Relaxed structures: Ba2N

In Ba2N, every N atom was replaced by C or P. Each began in the structure of Ba2N, and the atoms and the lattice relaxed within its symmetry.

Ba2C (R-3m), relaxed in r2SCAN+D3(BJ) (VASP):
{"group": "R-3m", "cell": {"a": 4.123, "c": 21.868}, "sites": [["Ba", "6c", 0, 0, 0.2643], ["C", "3a", 0, 0, 0]]}

Ba2C (R-3m), relaxed in PBE+D3(BJ) (VASP):
{"group": "R-3m", "cell": {"a": 4.097, "c": 21.332}, "sites": [["Ba", "6c", 0, 0, 0.2622], ["C", "3a", 0, 0, 0]]}

Ba2C (R-3m), relaxed in LDA (SIESTA):
{"group": "R-3m", "cell": {"a": 4.01, "c": 20.418}, "sites": [["Ba", "6c", 0, 0, 0.2594], ["C", "3a", 0, 0, 0]]}

Ba2P (R-3m), relaxed in PBE+D3(BJ) (VASP):
{"group": "R-3m", "cell": {"a": 4.572, "c": 23.685}, "sites": [["Ba", "6c", 0, 0, 0.2608], ["P", "3a", 0, 0, 0]]}

Ba2P (R-3m), relaxed in LDA (SIESTA):
{"group": "R-3m", "cell": {"a": 4.457, "c": 22.663}, "sites": [["Ba", "6c", 0, 0, 0.2574], ["P", "3a", 0, 0, 0]]}

Ba2C (R-3m), held on the lattice of Ba2N, relaxed in r2SCAN+D3(BJ) (VASP):
{"group": "R-3m", "cell": {"a": 3.985, "c": 22.671}, "sites": [["Ba", "6c", 0, 0, 0.2645], ["C", "3a", 0, 0, 0]]}

Ba2C (R-3m), held on the lattice of Ba2N, relaxed in PBE+D3(BJ) (VASP):
{"group": "R-3m", "cell": {"a": 3.964, "c": 22.242}, "sites": [["Ba", "6c", 0, 0, 0.263], ["C", "3a", 0, 0, 0]]}

Ba2C (R-3m), held on the lattice of Ba2N, relaxed in LDA (SIESTA):
{"group": "R-3m", "cell": {"a": 3.843, "c": 21.764}, "sites": [["Ba", "6c", 0, 0, 0.2613], ["C", "3a", 0, 0, 0]]}
